Relaxed structures: LaScHfPt2

In LaScHfPt2, a fraction x of the Hf atoms was replaced by Zr. Every composition used one cell of 10 atoms with 2 of these sites, and the atoms and the lattice relaxed.

LaScHfPt2 (F222), relaxed in r2SCAN (our DFT code):
{"group": "F222", "cell": {"a": 6.46, "b": 6.463, "c": 10.97}, "sites": [["Hf", "4c", 0.25, 0.25, 0.25], ["La", "4a", 0, 0, 0], ["Pt", "8g", 0, 0, 0.3785], ["Sc", "4d", 0.25, 0.25, 0.75]]}

LaScHfPt2 (F222), relaxed in PBEsol (our DFT code):
{"group": "F222", "cell": {"a": 6.408, "b": 6.414, "c": 10.848}, "sites": [["Hf", "4c", 0.25, 0.25, 0.25], ["La", "4a", 0, 0, 0], ["Pt", "8g", 0, 0, 0.3787], ["Sc", "4d", 0.25, 0.25, 0.75]]}

LaScHfPt2 (F222), relaxed in vdW-DF-cx (VASP):
{"group": "F222", "cell": {"a": 6.406, "b": 6.411, "c": 10.884}, "sites": [["Hf", "4c", 0.25, 0.25, 0.25], ["La", "4a", 0, 0, 0], ["Pt", "8g", 0, 0, 0.3786], ["Sc", "4d", 0.25, 0.25, 0.75]]}

LaScHfPt2 (F222), relaxed in MS-B86bl (VASP):
{"group": "F222", "cell": {"a": 6.456, "b": 6.457, "c": 10.91}, "sites": [["Hf", "4c", 0.25, 0.25, 0.25], ["La", "4a", 0, 0, 0], ["Pt", "8g", 0, 0, 0.3793], ["Sc", "4d", 0.25, 0.25, 0.75]]}

LaScHfPt2 (F222), relaxed in HSE06 (our DFT code):
{"group": "F222", "cell": {"a": 6.481, "b": 6.487, "c": 10.911}, "sites": [["Hf", "4c", 0.25, 0.25, 0.25], ["La", "4a", 0, 0, 0], ["Pt", "8g", 0, 0, 0.3789], ["Sc", "4d", 0.25, 0.25, 0.75]]}

LaScHfPt2 (F222), relaxed in optB88-vdW (CP2K):
{"group": "F222", "cell": {"a": 6.463, "b": 6.466, "c": 11.035}, "sites": [["Hf", "4c", 0.25, 0.25, 0.25], ["La", "4a", 0, 0, 0], ["Pt", "8g", 0, 0, 0.3779], ["Sc", "4d", 0.25, 0.25, 0.75]]}

La2Sc2HfZrPt4 (C222), relaxed in PBEsol (our DFT code):
{"group": "C222", "cell": {"a": 6.422, "b": 10.853, "c": 6.426}, "sites": [["Hf", "2b", 0, 0.5, 0], ["La", "4k", 0.25, 0.25, 0.7512], ["Pt", "8l", 0.2487, 0.3711, 0.2484], ["Sc", "2a", 0, 0, 0], ["Sc", "2c", 0, 0.5, 0.5], ["Zr", "2d", 0, 0, 0.5]]}

La2Sc2HfZrPt4 (C222), relaxed in vdW-DF-cx (VASP):
{"group": "C222", "cell": {"a": 6.419, "b": 10.9, "c": 6.424}, "sites": [["Hf", "2b", 0, 0.5, 0], ["La", "4k", 0.25, 0.25, 0.7514], ["Pt", "8l", 0.2483, 0.371, 0.2479], ["Sc", "2a", 0, 0, 0], ["Sc", "2c", 0, 0.5, 0.5], ["Zr", "2d", 0, 0, 0.5]]}

La2Sc2HfZrPt4 (C222), relaxed in HSE06 (our DFT code):
{"group": "C222", "cell": {"a": 6.492, "b": 10.918, "c": 6.494}, "sites": [["Hf", "2b", 0, 0.5, 0], ["La", "4k", 0.25, 0.25, 0.7513], ["Pt", "8l", 0.2488, 0.371, 0.2485], ["Sc", "2a", 0, 0, 0], ["Sc", "2c", 0, 0.5, 0.5], ["Zr", "2d", 0, 0, 0.5]]}

La2Sc2HfZrPt4 (C222), relaxed in optB88-vdW (CP2K):
{"group": "C222", "cell": {"a": 6.478, "b": 11.05, "c": 6.479}, "sites": [["Hf", "2b", 0, 0.5, 0], ["La", "4k", 0.25, 0.25, 0.751], ["Pt", "8l", 0.248, 0.3718, 0.2477], ["Sc", "2a", 0, 0, 0], ["Sc", "2c", 0, 0.5, 0.5], ["Zr", "2d", 0, 0, 0.5]]}

LaScZrPt2 (F222), relaxed in r2SCAN (our DFT code):
{"group": "F222", "cell": {"a": 6.487, "b": 6.49, "c": 10.994}, "sites": [["La", "4a", 0, 0, 0], ["Pt", "8g", 0, 0, 0.3791], ["Sc", "4d", 0.25, 0.25, 0.75], ["Zr", "4c", 0.25, 0.25, 0.25]]}

LaScZrPt2 (F222), relaxed in PBEsol (our DFT code):
{"group": "F222", "cell": {"a": 6.432, "b": 6.437, "c": 10.864}, "sites": [["La", "4a", 0, 0, 0], ["Pt", "8g", 0, 0, 0.3791], ["Sc", "4d", 0.25, 0.25, 0.75], ["Zr", "4c", 0.25, 0.25, 0.25]]}

LaScZrPt2 (F222), relaxed in MS-B86bl (VASP):
{"group": "F222", "cell": {"a": 6.488, "b": 6.49, "c": 10.958}, "sites": [["La", "4a", 0, 0, 0], ["Pt", "8g", 0, 0, 0.3803], ["Sc", "4c", 0.25, 0.25, 0.25], ["Zr", "4d", 0.25, 0.25, 0.75]]}
